Relaxed structures: NbCo2Al3

In NbCo2Al3, every Nb atom was replaced by Mo, Ta or W. Each began in the structure of NbCo2Al3, and the atoms and the lattice relaxed within its symmetry.

NbCo2Al3 (P4/mmm), relaxed in PBEsol (VASP):
{"group": "P4/mmm", "cell": {"a": 2.831, "c": 9.663}, "sites": [["Al", "1d", 0.5, 0.5, 0.5], ["Al", "2h", 0.5, 0.5, 0.2091], ["Co", "2g", 0, 0, 0.3527], ["Nb", "1a", 0, 0, 0]]}

NbCo2Al3 (P4/mmm), relaxed in LDA (GPAW):
{"group": "P4/mmm", "cell": {"a": 2.809, "c": 9.587}, "sites": [["Al", "1d", 0.5, 0.5, 0.5], ["Al", "2h", 0.5, 0.5, 0.2093], ["Co", "2g", 0, 0, 0.3526], ["Nb", "1a", 0, 0, 0]]}

NbCo2Al3 (P4/mmm), relaxed in mBEEF (VASP):
{"group": "P4/mmm", "cell": {"a": 2.825, "c": 9.645}, "sites": [["Al", "1d", 0.5, 0.5, 0.5], ["Al", "2h", 0.5, 0.5, 0.2089], ["Co", "2g", 0, 0, 0.3531], ["Nb", "1a", 0, 0, 0]]}

NbCo2Al3 (P4/mmm), relaxed in SCAN (VASP):
{"group": "P4/mmm", "cell": {"a": 2.83, "c": 9.659}, "sites": [["Al", "1d", 0.5, 0.5, 0.5], ["Al", "2h", 0.5, 0.5, 0.2101], ["Co", "2g", 0, 0, 0.3532], ["Nb", "1a", 0, 0, 0]]}

MoCo2Al3 (P4/mmm), relaxed in r2SCAN (VASP):
{"group": "P4/mmm", "cell": {"a": 2.782, "c": 9.709}, "sites": [["Al", "1d", 0.5, 0.5, 0.5], ["Al", "2h", 0.5, 0.5, 0.2043], ["Co", "2g", 0, 0, 0.3495], ["Mo", "1a", 0, 0, 0]]}

MoCo2Al3 (P4/mmm), relaxed in PBEsol (VASP):
{"group": "P4/mmm", "cell": {"a": 2.756, "c": 9.872}, "sites": [["Al", "1d", 0.5, 0.5, 0.5], ["Al", "2h", 0.5, 0.5, 0.2039], ["Co", "2g", 0, 0, 0.3503], ["Mo", "1a", 0, 0, 0]]}

MoCo2Al3 (P4/mmm), relaxed in LDA (GPAW):
{"group": "P4/mmm", "cell": {"a": 2.751, "c": 9.666}, "sites": [["Al", "1d", 0.5, 0.5, 0.5], ["Al", "2h", 0.5, 0.5, 0.2035], ["Co", "2g", 0, 0, 0.3493], ["Mo", "1a", 0, 0, 0]]}

MoCo2Al3 (P4/mmm), relaxed in mBEEF (VASP):
{"group": "P4/mmm", "cell": {"a": 2.769, "c": 9.681}, "sites": [["Al", "1d", 0.5, 0.5, 0.5], ["Al", "2h", 0.5, 0.5, 0.2036], ["Co", "2g", 0, 0, 0.3494], ["Mo", "1a", 0, 0, 0]]}

MoCo2Al3 (P4/mmm), relaxed in SCAN (VASP):
{"group": "P4/mmm", "cell": {"a": 2.774, "c": 9.667}, "sites": [["Al", "1d", 0.5, 0.5, 0.5], ["Al", "2h", 0.5, 0.5, 0.2045], ["Co", "2g", 0, 0, 0.3496], ["Mo", "1a", 0, 0, 0]]}

TaCo2Al3 (P4/mmm), relaxed in PBEsol (VASP):
{"group": "P4/mmm", "cell": {"a": 2.828, "c": 9.688}, "sites": [["Al", "1d", 0.5, 0.5, 0.5], ["Al", "2h", 0.5, 0.5, 0.2088], ["Co", "2g", 0, 0, 0.3529], ["Ta", "1a", 0, 0, 0]]}

TaCo2Al3 (P4/mmm), relaxed in LDA (GPAW):
{"group": "P4/mmm", "cell": {"a": 2.805, "c": 9.607}, "sites": [["Al", "1d", 0.5, 0.5, 0.5], ["Al", "2h", 0.5, 0.5, 0.209], ["Co", "2g", 0, 0, 0.3528], ["Ta", "1a", 0, 0, 0]]}

TaCo2Al3 (P4/mmm), relaxed in mBEEF (VASP):
{"group": "P4/mmm", "cell": {"a": 2.815, "c": 9.658}, "sites": [["Al", "1d", 0.5, 0.5, 0.5], ["Al", "2h", 0.5, 0.5, 0.2081], ["Co", "2g", 0, 0, 0.3529], ["Ta", "1a", 0, 0, 0]]}

TaCo2Al3 (P4/mmm), relaxed in SCAN (VASP):
{"group": "P4/mmm", "cell": {"a": 2.818, "c": 9.679}, "sites": [["Al", "1d", 0.5, 0.5, 0.5], ["Al", "2h", 0.5, 0.5, 0.2092], ["Co", "2g", 0, 0, 0.3531], ["Ta", "1a", 0, 0, 0]]}

WCo2Al3 (P4/mmm), relaxed in r2SCAN (VASP) (doubtful):
{"group": "P4/mmm", "cell": {"a": 2.77, "c": 9.822}, "sites": [["Al", "1d", 0.5, 0.5, 0.5], ["Al", "2h", 0.5, 0.5, 0.2051], ["Co", "2g", 0, 0, 0.3507], ["W", "1a", 0, 0, 0]]}

WCo2Al3 (P4/mmm), relaxed in PBEsol (VASP):
{"group": "P4/mmm", "cell": {"a": 2.747, "c": 9.981}, "sites": [["Al", "1d", 0.5, 0.5, 0.5], ["Al", "2h", 0.5, 0.5, 0.2049], ["Co", "2g", 0, 0, 0.3515], ["W", "1a", 0, 0, 0]]}

WCo2Al3 (P4/mmm), relaxed in LDA (GPAW):
{"group": "P4/mmm", "cell": {"a": 2.725, "c": 9.903}, "sites": [["Al", "1d", 0.5, 0.5, 0.5], ["Al", "2h", 0.5, 0.5, 0.2051], ["Co", "2g", 0, 0, 0.3514], ["W", "1a", 0, 0, 0]]}

WCo2Al3 (P4/mmm), relaxed in mBEEF (VASP):
{"group": "P4/mmm", "cell": {"a": 2.742, "c": 9.868}, "sites": [["Al", "1d", 0.5, 0.5, 0.5], ["Al", "2h", 0.5, 0.5, 0.2049], ["Co", "2g", 0, 0, 0.3514], ["W", "1a", 0, 0, 0]]}

WCo2Al3 (P4/mmm), relaxed in SCAN (VASP):
{"group": "P4/mmm", "cell": {"a": 2.743, "c": 9.885}, "sites": [["Al", "1d", 0.5, 0.5, 0.5], ["Al", "2h", 0.5, 0.5, 0.206], ["Co", "2g", 0, 0, 0.3523], ["W", "1a", 0, 0, 0]]}
